Crystal record: Li2VGaO4 (P2/m)

Li2VGaO4 was modelled from Li2VAlO4 (P2/m; itself made from LiVO2 by substitution) by replacing Al by Ga.

VASP relaxed the cell in PBE, with PBE PAW potentials (Li_sv, O, V_sv, Ga_d), a 520 eV cutoff, Gaussian smearing of 0.1 eV. A copy was also relaxed with the machine-learned potential SevenNet-0.

Computing times, on virtual CPUs of a shared server
Method | k-points | One run
PBE (VASP) | 8×13×8 | 2.1 min on 8 CPUs
SevenNet-0 | n/a | under 1 s on 1 CPU
One run is the wall time to compute the 8-atom cell from scratch, at fixed geometry with those k-points, plus any analysis of its bands, orbitals and charges, which differs between methods.

The density of states is a broadened average over interpolated bands, and can be 20% or more from the value at the Fermi level itself. PBE often misses the gap of magnetic compounds like this one. The spins were started parallel, and another order may lie lower.

The crystal is monoclinic (P2/m). Its primitive cell in fractional coordinates:
a, b, c = 5.2, 2.905, 5.196 Å; α, β, γ = 90°, 110.56°, 90°
Li 0 0 0
Li 0.5 0.5 0
O 0.243 0 0.7262
O 0.757 0 0.2738
O 0.7467 0.5 0.7286
O 0.2533 0.5 0.2714
Ga 0 0.5 0.5
V 0.5 0 0.5

At 0 K, SevenNet-0 finds no imaginary vibration in a supercell of 64 atoms.

Property | PBE | SevenNet-0
Formation energy (eV/atom) | −2.084 | n/a
Spin moment per atom (μB) | 0.25 | n/a
Volume per atom (Å³) | 9.19 | 9.40
Bulk modulus (GPa) | n/a | 106
Density of states at E_F (states/eV per atom) | 0.33 | n/a

It has no band gap in PBE, and the states at the Fermi level are mainly V d.